Relaxed structures: AlBN2

In AlBN2, every Al atom was replaced by Sc, In or Sb. Each began in the structure of AlBN2, and the atoms and the lattice relaxed within its symmetry.

AlBN2 (P-6m2), unstable to distortion according to a learned potential, relaxed in rev-vdW-DF2 (Quantum ESPRESSO):
{"group": "P-6m2", "cell": {"a": 2.884, "c": 6.341}, "sites": [["Al", "1e", "2/3", "1/3", 0], ["B", "1b", 0, 0, 0.5], ["N", "1a", 0, 0, 0], ["N", "1d", "1/3", "2/3", 0.5]]}

InBN2 (P-6m2), unstable to distortion according to a learned potential, relaxed in rev-vdW-DF2 (Quantum ESPRESSO) (doubtful):
{"group": "P-6m2", "cell": {"a": 3.282, "c": 5.181}, "sites": [["B", "1b", 0, 0, 0.5], ["In", "1e", "2/3", "1/3", 0], ["N", "1a", 0, 0, 0], ["N", "1d", "1/3", "2/3", 0.5]]}

SbBN2 (P-6m2), unstable to distortion according to a learned potential, relaxed in rev-vdW-DF2 (Quantum ESPRESSO):
{"group": "P-6m2", "cell": {"a": 3.406, "c": 5.5}, "sites": [["B", "1b", 0, 0, 0.5], ["N", "1a", 0, 0, 0], ["N", "1d", "1/3", "2/3", 0.5], ["Sb", "1e", "2/3", "1/3", 0]]}

ScBN2 (P-6m2), held on the lattice of AlBN2, relaxed in rev-vdW-DF2 (Quantum ESPRESSO):
{"group": "P-6m2", "cell": {"a": 2.884, "c": 6.341}, "sites": [["B", "1b", 0, 0, 0.5], ["N", "1a", 0, 0, 0], ["N", "1d", "1/3", "2/3", 0.5], ["Sc", "1e", "2/3", "1/3", 0]]}
